Relaxed structures: Nb3Si5C8

The amount of Sb in Nb3Si5C8 was varied, by putting it in place of one Si atom (site 5 of 5) in cells of 48 and 16 atoms. In each cell the atoms and the lattice relaxed.

Sb substituting for Si (site 5 of 5) in Nb3Si5C8 (P3m1), 6.67% Sb, relaxed in r2SCAN (VASP):
{"group": "P31m", "cell": {"a": 5.538, "c": 21.802}, "sites": [["C", "1a", 0, 0, 0.3769], ["C", "1a", 0, 0, 0.878], ["C", "2b", "1/3", "2/3", 0.3689], ["C", "2b", "1/3", "2/3", 0.878], ["C", "3c", 0, 0.3334, 0.6253], ["C", "3c", 0, 0.3346, 0.1058], ["C", "3c", 0, 0.6225, 0.2503], ["C", "3c", 0, 0.6662, 0.5136], ["C", "3c", 0, 0.6666, 0.9924], ["C", "3c", 0, 0.6667, 0.7634], ["Nb", "3c", 0, 0.6646, 0.4117], ["Nb", "3c", 0, 0.6667, 0.664], ["Nb", "3c", 0, 0.6699, 0.1479], ["Sb", "1a", 0, 0, 0.261], ["Si", "1a", 0, 0, 0.7897], ["Si", "2b", "1/3", "2/3", 0.2818], ["Si", "2b", "1/3", "2/3", 0.7896], ["Si", "3c", 0, 0.3331, 0.5352], ["Si", "3c", 0, 0.3334, 0.0198], ["Si", "3c", 0, 0.6666, 0.9046]]}

Sb substituting for Si (site 5 of 5) in Nb3Si5C8 (P3m1), 6.67% Sb, relaxed in PBEsol (GPAW):
{"group": "P31m", "cell": {"a": 5.511, "c": 21.796}, "sites": [["C", "1a", 0, 0, 0.3786], ["C", "1a", 0, 0, 0.8778], ["C", "2b", "1/3", "2/3", 0.3672], ["C", "2b", "1/3", "2/3", 0.8778], ["C", "3c", 0, 0.3334, 0.6256], ["C", "3c", 0, 0.3347, 0.1062], ["C", "3c", 0, 0.6355, 0.2472], ["C", "3c", 0, 0.666, 0.5136], ["C", "3c", 0, 0.6666, 0.9924], ["C", "3c", 0, 0.6666, 0.7629], ["Nb", "3c", 0, 0.6584, 0.4127], ["Nb", "3c", 0, 0.6668, 0.6643], ["Nb", "3c", 0, 0.6672, 0.1479], ["Sb", "1a", 0, 0, 0.2764], ["Si", "1a", 0, 0, 0.7892], ["Si", "2b", "1/3", "2/3", 0.2787], ["Si", "2b", "1/3", "2/3", 0.7892], ["Si", "3c", 0, 0.3332, 0.5352], ["Si", "3c", 0, 0.3333, 0.0197], ["Si", "3c", 0, 0.6666, 0.9043]]}

Sb substituting for Si (site 5 of 5) in Nb3Si5C8 (P3m1), 20% Sb, relaxed in r2SCAN (VASP):
16
Lattice="3.2277 0 0 -1.6138 2.7953 0 0 0 23.4915" pbc="T T T"
C 0 0 0.494
Si 0 0 2.408
C 0 1.864 2.983
Si 0 1.864 4.909
C 0 0 5.475
Nb 0 0 7.64
C 1.614 0.932 8.469
Si 1.614 0.932 10.389
C 0 0 10.907
Nb 0 0 13.127
C 0 1.864 13.783
Sb 0 1.864 17.429
C 0 0 18.565
Nb 0 0 20.612
C 1.614 0.932 21.52
Si 1.614 0.932 23.397

Sb substituting for Si (site 5 of 5) in Nb3Si5C8 (P3m1), 20% Sb, relaxed in PBEsol (GPAW):
16
Lattice="3.2094 0 0 -1.6047 2.7794 0 0 0 22.9567" pbc="T T T"
C 0 0 0.405
Si 0 0 2.321
C 0 1.853 2.899
Si 0 1.853 4.826
C 0 0 5.397
Nb 0 0 7.541
C 1.605 0.926 8.361
Si 1.605 0.926 10.31
C 0 0 10.794
Nb 0 0 13.001
C 0 1.853 13.717
Sb 0 1.853 16.804
C 0 0 17.951
Nb 0 0 19.972
C 1.605 0.926 20.89
Si 1.605 0.926 22.771
